Relaxed structures: W2CoPt4Cu

One point defect at a time was put into W2CoPt4Cu: W-on-Cu antisite; Pt-on-W antisite (next to 4 Cu and 8 Pt). The perfect cell has 32 atoms. Its lattice was held, and the atoms relaxed.

A neutral W-on-Cu antisite in W2CoPt4Cu (P4/mmm), 32-atom cell, spin-polarized, relaxed in r2SCAN:
{"group": "Cmmm", "cell": {"a": 7.682, "b": 15.644, "c": 7.682}, "sites": [["Co", "4i", 0, 0.2472, 0], ["Co", "4j", 0, 0.2503, 0.5], ["Cu", "2a", 0, 0, 0], ["Cu", "2b", 0, 0.5, 0], ["Cu", "2d", 0, 0, 0.5], ["Pt", "8n", 0, 0.1263, 0.2502], ["Pt", "8n", 0, 0.3727, 0.2502], ["Pt", "8p", 0.249, 0.374, 0], ["Pt", "8q", 0.2495, 0.3723, 0.5], ["W", "2c", 0, 0.5, 0.5], ["W", "8m", 0.25, 0.25, 0.249], ["W", "8o", 0.2493, 0.5, 0.251]]}

A neutral W-on-Cu antisite in W2CoPt4Cu (P4/mmm), 32-atom cell, spin-polarized, relaxed in PBEsol:
{"group": "Cmmm", "cell": {"a": 7.629, "b": 15.568, "c": 7.629}, "sites": [["Co", "4i", 0, 0.2533, 0], ["Co", "4j", 0, 0.2495, 0.5], ["Cu", "2a", 0, 0, 0], ["Cu", "2b", 0, 0.5, 0], ["Cu", "2c", 0, 0.5, 0.5], ["Pt", "8n", 0, 0.1275, 0.2501], ["Pt", "8n", 0, 0.373, 0.2501], ["Pt", "8p", 0.2496, 0.1264, 0], ["Pt", "8q", 0.2495, 0.1282, 0.5], ["W", "2d", 0, 0, 0.5], ["W", "8m", 0.25, 0.25, 0.2489], ["W", "8o", 0.2497, 0, 0.2514]]}

A neutral Pt-on-W antisite (next to 4 Cu and 8 Pt) in W2CoPt4Cu (P4/mmm), 32-atom cell, spin-polarized, relaxed in r2SCAN:
{"group": "Cmmm", "cell": {"a": 7.682, "b": 15.644, "c": 7.682}, "sites": [["Co", "8m", 0.25, 0.25, 0.2477], ["Cu", "8o", 0.2474, 0, 0.2518], ["Pt", "2d", 0, 0, 0.5], ["Pt", "8n", 0, 0.1304, 0.2472], ["Pt", "8n", 0, 0.3765, 0.2493], ["Pt", "8p", 0.2495, 0.3752, 0], ["Pt", "8q", 0.2464, 0.3707, 0.5], ["W", "2a", 0, 0, 0], ["W", "2b", 0, 0.5, 0], ["W", "2c", 0, 0.5, 0.5], ["W", "4i", 0, 0.2479, 0], ["W", "4j", 0, 0.2526, 0.5]]}

A neutral Pt-on-W antisite (next to 4 Cu and 8 Pt) in W2CoPt4Cu (P4/mmm), 32-atom cell, spin-polarized, relaxed in PBEsol:
{"group": "Cmmm", "cell": {"a": 7.629, "b": 15.568, "c": 7.629}, "sites": [["Co", "8m", 0.25, 0.25, 0.2489], ["Cu", "8o", 0.2474, 0, 0.2518], ["Pt", "2d", 0, 0, 0.5], ["Pt", "8n", 0, 0.1306, 0.2469], ["Pt", "8n", 0, 0.3763, 0.2492], ["Pt", "8p", 0.2494, 0.3749, 0], ["Pt", "8q", 0.246, 0.3705, 0.5], ["W", "2a", 0, 0, 0], ["W", "2b", 0, 0.5, 0], ["W", "2c", 0, 0.5, 0.5], ["W", "4i", 0, 0.2482, 0], ["W", "4j", 0, 0.2522, 0.5]]}
